Relaxed structures: SrZn2Sb2

In SrZn2Sb2, every Sb atom was replaced by N or P. Each began in the structure of SrZn2Sb2, and the atoms and the lattice relaxed within its symmetry.

SrZn2Sb2 (P-3m1), relaxed in r2SCAN (VASP):
{"group": "P-3m1", "cell": {"a": 4.513, "c": 7.741}, "sites": [["Sb", "2d", "1/3", "2/3", 0.2717], ["Sr", "1a", 0, 0, 0], ["Zn", "2d", "1/3", "2/3", 0.6326]]}

SrZn2Sb2 (P-3m1), relaxed in PBEsol (Quantum ESPRESSO):
{"group": "P-3m1", "cell": {"a": 4.47, "c": 7.584}, "sites": [["Sb", "2d", "1/3", "2/3", 0.2695], ["Sr", "1a", 0, 0, 0], ["Zn", "2d", "1/3", "2/3", 0.6345]]}

SrZn2Sb2 (P-3m1), relaxed in AM05 (SIESTA):
{"group": "P-3m1", "cell": {"a": 4.516, "c": 7.585}, "sites": [["Sb", "2d", "1/3", "2/3", 0.2673], ["Sr", "1a", 0, 0, 0], ["Zn", "2d", "1/3", "2/3", 0.6337]]}

SrZn2N2 (P-3m1), relaxed in r2SCAN (VASP):
{"group": "P-3m1", "cell": {"a": 3.534, "c": 6.237}, "sites": [["N", "2d", "1/3", "2/3", 0.2769], ["Sr", "1a", 0, 0, 0], ["Zn", "2d", "1/3", "2/3", 0.6287]]}

SrZn2N2 (P-3m1), relaxed in AM05 (SIESTA):
{"group": "P-3m1", "cell": {"a": 3.514, "c": 6.197}, "sites": [["N", "2d", "1/3", "2/3", 0.2752], ["Sr", "1a", 0, 0, 0], ["Zn", "2d", "1/3", "2/3", 0.6284]]}

SrZn2P2 (P-3m1), relaxed in r2SCAN (VASP):
{"group": "P-3m1", "cell": {"a": 4.081, "c": 7.11}, "sites": [["P", "2d", "1/3", "2/3", 0.2761], ["Sr", "1a", 0, 0, 0], ["Zn", "2d", "1/3", "2/3", 0.6301]]}

SrZn2P2 (P-3m1), relaxed in PBE (VASP):
{"group": "P-3m1", "cell": {"a": 4.113, "c": 7.128}, "sites": [["P", "2d", "1/3", "2/3", 0.2743], ["Sr", "1a", 0, 0, 0], ["Zn", "2d", "1/3", "2/3", 0.63]]}

SrZn2P2 (P-3m1), relaxed in AM05 (SIESTA):
{"group": "P-3m1", "cell": {"a": 4.058, "c": 7.025}, "sites": [["P", "2d", "1/3", "2/3", 0.2723], ["Sr", "1a", 0, 0, 0], ["Zn", "2d", "1/3", "2/3", 0.6265]]}
